Relaxed structures: SiC

Shear strain was applied to SiC between [11-20] and [1-100]. The strain is the decrease of the right angle between them, in hundredths of a radian. Only the atoms relaxed in the strained cells.

SiC (R3m), +2.25% shear strain between [11-20] and [1-100], relaxed in PBEsol (VASP):
14
Lattice="1.5704 2.6853 0 3.0808 0.0347 0 -1.5304 0.872 -17.6315" pbc="T T T"
C 1.588 2.685 -17.003
Si 1.593 2.685 -15.114
C 0.054 1.778 -14.488
Si 0.043 1.778 -12.594
C 1.582 2.685 -11.962
Si 1.571 2.685 -10.073
C 1.54 0.907 -9.446
Si 1.529 0.907 -7.557
C 3.068 1.814 -6.931
Si 3.075 1.814 -5.037
C 1.535 0.907 -4.405
Si 1.541 0.907 -2.516
C 1.571 2.685 -1.889
Si 1.577 2.685 0.001

SiC (R3m), +4.5% shear strain between [11-20] and [1-100], relaxed in PBEsol (VASP):
14
Lattice="1.6004 2.7027 0 3.0808 0.0693 0 -1.5204 0.8547 -17.6315" pbc="T T T"
C 1.635 2.701 -17.003
Si 1.646 2.699 -15.114
C 0.108 1.774 -14.488
Si 0.085 1.776 -12.594
C 1.623 2.701 -11.962
Si 1.602 2.703 -10.073
C 1.539 0.925 -9.446
Si 1.518 0.927 -7.557
C 3.055 1.852 -6.931
Si 3.068 1.851 -5.037
C 1.529 0.927 -4.405
Si 1.541 0.925 -2.516
C 1.602 2.703 -1.889
Si 1.614 2.702 0.001

SiC (R3m), +6.75% shear strain between [11-20] and [1-100], relaxed in PBEsol (VASP):
14
Lattice="1.6304 2.72 0 3.0808 0.104 0 -1.5104 0.8374 -17.6315" pbc="T T T"
C 1.682 2.716 -17.002
Si 1.7 2.713 -15.114
C 0.162 1.77 -14.488
Si 0.128 1.772 -12.594
C 1.664 2.716 -11.961
Si 1.633 2.72 -10.073
C 1.538 0.943 -9.445
Si 1.507 0.948 -7.557
C 3.042 1.891 -6.931
Si 3.062 1.89 -5.037
C 1.523 0.947 -4.404
Si 1.541 0.944 -2.516
C 1.633 2.721 -1.888
Si 1.65 2.718 0
